Computed properties of TaVCu6Zn4 (I4/mmm)

TaVCu6Zn4 was built from TaCu3Zn2 (P4/mmm) by replacing 50% of the Ta by V in an ordered pattern.

r2SCAN: meta-GGA DFT (our DFT code), gave the structure
HSE06: hybrid DFT (our DFT code), relaxed for itself
PBEsol: plane-wave DFT (our DFT code), relaxed for itself
MACE-MPA-0: machine-learned potential, relaxed for itself

Computing times, on virtual CPUs of a shared AMD EPYC server
Method | k-points | One run
r2SCAN (our DFT code) | 7×7×7 | 77 s on 1 CPU
PBEsol (our DFT code) | 7×7×7 | 47 s on 1 CPU
SCAN (VASP) | 7×7×7 | not given
HISS (our DFT code) | 7×7×7 | 44 s on 12 CPUs
HSE06 (our DFT code) | 7×7×7 | 43 s on 12 CPUs
MACE-MPA-0 | n/a | under 1 s on 1 CPU
One run is the wall time to compute the 12-atom cell from scratch, at fixed geometry with those k-points, plus any analysis of its bands, orbitals and charges, which differs between methods.

HSE06 tends to make a metal's bands too wide and its moments too large, so a GGA is often nearer to measurement. The density of states is a broadened average over interpolated bands, and can be 20% or more from the value at the Fermi level itself.

The crystal is tetragonal (I4/mmm). Its primitive cell in extended XYZ format, in Å:
12
Lattice="-2.6655 2.6655 0 -2.6655 -2.6655 0 2.6655 0 10.8338" pbc="T T T"
Cu -1.333 -1.333 5.417
Cu -1.333 1.333 5.417
Cu -1.333 -1.333 1.922
Cu -1.333 1.333 1.922
Cu -1.333 -1.333 8.912
Cu -1.333 1.333 8.912
Zn 0 0 3.664
Zn -2.666 0 3.661
Zn 0 0 7.173
Zn -2.666 0 7.17
V 0 0 0
Ta -2.666 0 0

At 0 K, r2SCAN finds no imaginary vibration at the zone centre.

Property | r2SCAN | HSE06 | PBEsol | MACE-MPA-0
Formation energy (eV/atom) | −0.035 | −0.019 | −0.038 | −0.021
Volume per atom (Å³) | 12.83 | 13.26 | 12.64 | 13.24
Bulk modulus (GPa) | n/a | 130 | 152 | 120
Density of states within 0.4 eV of E_F (states/eV per atom) | 0.46 | 0.35 | 0.47 | n/a

It has no band gap in r2SCAN. It has none in HISS or HSE06 either.